Relaxed structures: Ca2SeSO6

Biaxial strain was applied to Ca2SeSO6 in the (001) plane. Positive strain is tensile. Indices refer to the conventional cell of the ordered crystal (Pmn21). The atoms and the rest of the lattice relaxed, so that the only stress is the imposed one.

Ca2SeSO6 (Pmn21), relaxed in PBE (Quantum ESPRESSO):
{"group": "Pmn2_1", "cell": {"a": 8.45, "b": 6.655, "c": 5.206}, "sites": [["Ca", "4b", 0.2442, 0.2405, 0.0067], ["O", "2a", 0, 0.3306, 0.776], ["O", "2a", 0, 0.8241, 0.6924], ["O", "4b", 0.1464, 0.4378, 0.3867], ["O", "4b", 0.1598, 0.9172, 0.1246], ["S", "2a", 0, 0.3149, 0.4776], ["Se", "2a", 0, 0.7786, 0.0179]]}

Ca2SeSO6 (Pmn21), +1.2% biaxial strain in the (001) plane, relaxed in PBE (Quantum ESPRESSO):
{"group": "Pmn2_1", "cell": {"a": 8.551, "b": 6.735, "c": 5.135}, "sites": [["Ca", "4b", 0.2436, 0.2403, 0.0077], ["O", "2a", 0, 0.328, 0.7794], ["O", "2a", 0, 0.8222, 0.6878], ["O", "4b", 0.1453, 0.4403, 0.3889], ["O", "4b", 0.1592, 0.9186, 0.1222], ["S", "2a", 0, 0.3184, 0.4765], ["Se", "2a", 0, 0.7816, 0.0187]]}

Ca2SeSO6 (Pmn21), +2.4% biaxial strain in the (001) plane, relaxed in PBE (Quantum ESPRESSO):
{"group": "Pmn2_1", "cell": {"a": 8.653, "b": 6.815, "c": 5.064}, "sites": [["Ca", "4b", 0.2431, 0.2401, 0.0089], ["O", "2a", 0, 0.3256, 0.7825], ["O", "2a", 0, 0.82, 0.6834], ["O", "4b", 0.1443, 0.4426, 0.391], ["O", "4b", 0.1586, 0.9199, 0.1197], ["S", "2a", 0, 0.3217, 0.4752], ["Se", "2a", 0, 0.7845, 0.0197]]}

Ca2SeSO6 (Pmn21), +3.6% biaxial strain in the (001) plane, relaxed in PBE (Quantum ESPRESSO):
{"group": "Pmn2_1", "cell": {"a": 8.754, "b": 6.894, "c": 4.993}, "sites": [["Ca", "4b", 0.2426, 0.2398, 0.0102], ["O", "2a", 0, 0.3231, 0.7854], ["O", "2a", 0, 0.8177, 0.6793], ["O", "4b", 0.1432, 0.4446, 0.3929], ["O", "4b", 0.158, 0.9211, 0.1172], ["S", "2a", 0, 0.3248, 0.4738], ["Se", "2a", 0, 0.7873, 0.0209]]}

Ca2SeSO6 (Pmn21), +3.6% biaxial strain in the (001) plane, other dimensions held, relaxed in PBE (Quantum ESPRESSO):
{"group": "Pmn2_1", "cell": {"a": 8.754, "b": 6.894, "c": 5.206}, "sites": [["Ca", "4b", 0.2448, 0.2407, 0.0048], ["O", "2a", 0, 0.3286, 0.7755], ["O", "2a", 0, 0.8236, 0.6922], ["O", "4b", 0.1428, 0.4432, 0.3914], ["O", "4b", 0.1568, 0.9236, 0.1219], ["S", "2a", 0, 0.3238, 0.4757], ["Se", "2a", 0, 0.7903, 0.0204]]}
